Crystal record: Cs2MgSn (Cmcm)

This crystal was derived from Cs2MgPb (Cmcm) by replacing Pb by Si, then replacing Si by Sn.

Method
HSE06: hybrid DFT (VASP), gave the structure
r2SCAN: meta-GGA DFT (VASP), relaxed for itself
PET-OMat-S: machine-learned potential, relaxed for itself

Computing times, on virtual CPUs of a shared Intel Xeon server
Method | k-points | One run
HSE06 (VASP) | 2×2×2 | not given
r2SCAN (VASP) | 4×4×4 | not given
SCAN (GPAW) | 4×4×4 | 5.4 min on 4 CPUs
PET-OMat-S | n/a | under 1 s on 1 CPU
One run is the wall time to compute the 8-atom cell from scratch, at fixed geometry with those k-points, plus any analysis of its bands, orbitals and charges, which differs between methods. Semilocal runs correct the energies, forces and stresses of HSE06 (VASP) for a coarse k-mesh, and a single run's time leaves them out.

The HSE06 k-mesh is coarse, which can put its gap about 0.1 eV off.

Structure
The crystal is orthorhombic (Cmcm). Its primitive cell in JSON:
{"lattice_angstrom": [[6.0972, -4.5686, 0.0], [6.0972, 4.5686, 0.0], [0.0, 0.0, 6.946]], "species": ["Mg", "Mg", "Cs", "Cs", "Cs", "Cs", "Sn", "Sn"], "fractional": [[0.0, 0.0, 0.0], [0.0, 0.0, 0.5], [0.8072, 0.5289, 0.25], [0.1928, 0.4711, 0.75], [0.5289, 0.8072, 0.75], [0.4711, 0.1928, 0.25], [0.2392, 0.7608, 0.25], [0.7608, 0.2392, 0.75]]}

Properties
Property | HSE06 | r2SCAN | PET-OMat-S
Band gap (eV) | 0.72 | 0.54 | n/a
Formation energy (eV/atom) | −0.179 | −0.254 | −0.172
Volume per atom (Å³) | 48.37 | 48.00 | 48.68
Bulk modulus (GPa) | 12 | 12 | 10
Harmonic-mean electron mass (m_e) | n/a | 0.511 | n/a
Shear modulus (GPa) | 5 | 5 | 4

In HSE06 the gap is direct; the valence edge is mainly Sn p; the conduction edge is mainly Sn s, Cs s and Sn p. BEEF-vdW in the program VASP disagrees on the harmonic-mean electron mass, giving 0.143 m_e. Local-orbital vdW-DF in the program SIESTA disagrees on the band gap, giving 0.26 eV.

Stability
At 0 K, PBEsol in the program VASP finds no imaginary vibration at the zone centre.